Relaxed structures: Cu3Ge

The crystal structure of Cu3Ge was changed from Pm-3m to P63/mmc or I4/mmm. The composition was held, and the atoms and the lattice relaxed within each structure's symmetry.

Cu3Ge (Pm-3m), relaxed in r2SCAN+rVV10 (VASP):
{"group": "Pm-3m", "cell": {"a": 3.662}, "sites": [["Cu", "3c", 0, 0.5, 0.5], ["Ge", "1a", 0, 0, 0]]}

Cu3Ge (Pm-3m), relaxed in SCAN+rVV10 (VASP):
{"group": "Pm-3m", "cell": {"a": 3.648}, "sites": [["Cu", "3c", 0, 0.5, 0.5], ["Ge", "1a", 0, 0, 0]]}

Cu3Ge (Pm-3m), relaxed in WC (SIESTA):
{"group": "Pm-3m", "cell": {"a": 3.68}, "sites": [["Cu", "3c", 0, 0.5, 0.5], ["Ge", "1a", 0, 0, 0]]}

Cu3Ge (P63/mmc), relaxed in WC (SIESTA):
{"group": "P6_3/mmc", "cell": {"a": 5.235, "c": 4.18}, "sites": [["Cu", "6h", 0.163, 0.326, 0.75], ["Ge", "2c", "1/3", "2/3", 0.25]]}

Cu3Ge (I4/mmm), relaxed in r2SCAN+rVV10 (VASP):
{"group": "I4/mmm", "cell": {"a": 3.668, "c": 7.28}, "sites": [["Cu", "2a", 0, 0, 0], ["Cu", "4d", 0, 0.5, 0.25], ["Ge", "2b", 0, 0, 0.5]]}

Cu3Ge (I4/mmm), relaxed in SCAN+rVV10 (VASP):
{"group": "I4/mmm", "cell": {"a": 3.643, "c": 7.24}, "sites": [["Cu", "2a", 0, 0, 0], ["Cu", "4d", 0, 0.5, 0.25], ["Ge", "2b", 0, 0, 0.5]]}

Cu3Ge (I4/mmm), relaxed in WC (SIESTA):
{"group": "I4/mmm", "cell": {"a": 3.688, "c": 7.288}, "sites": [["Cu", "2a", 0, 0, 0], ["Cu", "4d", 0, 0.5, 0.25], ["Ge", "2b", 0, 0, 0.5]]}
